Relaxed structures: SnSi2CGe2

Biaxial strain was applied to SnSi2CGe2 in the (001) plane. Positive strain is tensile. Indices refer to the conventional cell of the ordered crystal (Cm). The atoms and the rest of the lattice relaxed, so that the only stress is the imposed one.

SnSi2CGe2 (Cm), relaxed in r2SCAN (VASP):
{"group": "Cm", "cell": {"a": 12.556, "b": 3.681, "c": 5.381, "beta": 114.54}, "sites": [["C", "2a", 0.1521, 0, 0.885], ["Ge", "2a", 0.0178, 0.5, 0.2533], ["Ge", "2a", 0.3313, 0.5, 0.629], ["Si", "2a", 0.025, 0, 0.9876], ["Si", "2a", 0.1603, 0.5, 0.7172], ["Sn", "2a", 0.3135, 0, 0.2779]]}

SnSi2CGe2 (Cm), -1.2% biaxial strain in the (001) plane, relaxed in r2SCAN (VASP):
{"group": "Cm", "cell": {"a": 12.405, "b": 3.638, "c": 5.416, "beta": 114.28}, "sites": [["C", "2a", 0.1521, 0, 0.8846], ["Ge", "2a", 0.0188, 0.5, 0.2554], ["Ge", "2a", 0.3316, 0.5, 0.6289], ["Si", "2a", 0.0244, 0, 0.9877], ["Si", "2a", 0.16, 0.5, 0.7174], ["Sn", "2a", 0.313, 0, 0.276]]}

SnSi2CGe2 (Cm), -1.2% biaxial strain in the (001) plane, relaxed in PBE (VASP):
{"group": "Cm", "cell": {"a": 12.528, "b": 3.636, "c": 5.491, "beta": 114.28}, "sites": [["C", "2a", 0.1513, 0, 0.8825], ["Ge", "2a", 0.0205, 0.5, 0.2572], ["Ge", "2a", 0.3313, 0.5, 0.6321], ["Si", "2a", 0.0249, 0, 0.9871], ["Si", "2a", 0.1593, 0.5, 0.7201], ["Sn", "2a", 0.3126, 0, 0.271]]}

SnSi2CGe2 (Cm), +1.2% biaxial strain in the (001) plane, relaxed in r2SCAN (VASP):
{"group": "Cm", "cell": {"a": 12.706, "b": 3.726, "c": 5.352, "beta": 114.78}, "sites": [["C", "2a", 0.152, 0, 0.8857], ["Ge", "2a", 0.0168, 0.5, 0.2513], ["Ge", "2a", 0.3312, 0.5, 0.629], ["Si", "2a", 0.0255, 0, 0.9877], ["Si", "2a", 0.1606, 0.5, 0.7171], ["Sn", "2a", 0.3139, 0, 0.2792]]}

SnSi2CGe2 (Cm), +1.2% biaxial strain in the (001) plane, relaxed in PBE (VASP):
{"group": "Cm", "cell": {"a": 12.832, "b": 3.725, "c": 5.419, "beta": 114.83}, "sites": [["C", "2a", 0.1512, 0, 0.8833], ["Ge", "2a", 0.0183, 0.5, 0.2525], ["Ge", "2a", 0.3309, 0.5, 0.6325], ["Si", "2a", 0.0263, 0, 0.987], ["Si", "2a", 0.1599, 0.5, 0.7201], ["Sn", "2a", 0.3135, 0, 0.2745]]}

SnSi2CGe2 (Cm), +2.4% biaxial strain in the (001) plane, relaxed in r2SCAN (VASP):
{"group": "Cm", "cell": {"a": 12.766, "b": 3.77, "c": 5.326, "beta": 114.12}, "sites": [["C", "2a", 0.1518, 0, 0.4172], ["Ge", "2a", 0.016, 0.5, 0.7825], ["Ge", "2a", 0.3312, 0.5, 0.0333], ["Si", "2a", 0.026, 0, 0.0642], ["Si", "2a", 0.1609, 0.5, 0.6048], ["Sn", "2a", 0.3141, 0, 0.3479]]}

SnSi2CGe2 (Cm), +2.4% biaxial strain in the (001) plane, relaxed in PBE (VASP):
{"group": "Cm", "cell": {"a": 12.893, "b": 3.769, "c": 5.388, "beta": 114.17}, "sites": [["C", "2a", 0.1511, 0, 0.4185], ["Ge", "2a", 0.0174, 0.5, 0.7843], ["Ge", "2a", 0.3309, 0.5, 0.0288], ["Si", "2a", 0.0269, 0, 0.0667], ["Si", "2a", 0.1601, 0.5, 0.6003], ["Sn", "2a", 0.3137, 0, 0.3514]]}

SnSi2CGe2 (Cm), +2.4% biaxial strain in the (001) plane, other dimensions held, relaxed in r2SCAN (VASP):
{"group": "Cm", "cell": {"a": 12.82, "b": 3.77, "c": 5.404, "beta": 114.71}, "sites": [["C", "2a", 0.1519, 0, 0.4163], ["Ge", "2a", 0.0165, 0.5, 0.7832], ["Ge", "2a", 0.3311, 0.5, 0.0344], ["Si", "2a", 0.0258, 0, 0.0636], ["Si", "2a", 0.1607, 0.5, 0.6048], ["Sn", "2a", 0.314, 0, 0.3476]]}

SnSi2CGe2 (Cm), +2.4% biaxial strain in the (001) plane, other dimensions held, relaxed in PBE (VASP):
{"group": "Cm", "cell": {"a": 12.957, "b": 3.769, "c": 5.477, "beta": 114.85}, "sites": [["C", "2a", 0.1511, 0, 0.4174], ["Ge", "2a", 0.018, 0.5, 0.7852], ["Ge", "2a", 0.3308, 0.5, 0.0301], ["Si", "2a", 0.0267, 0, 0.0659], ["Si", "2a", 0.1599, 0.5, 0.6001], ["Sn", "2a", 0.3135, 0, 0.3513]]}
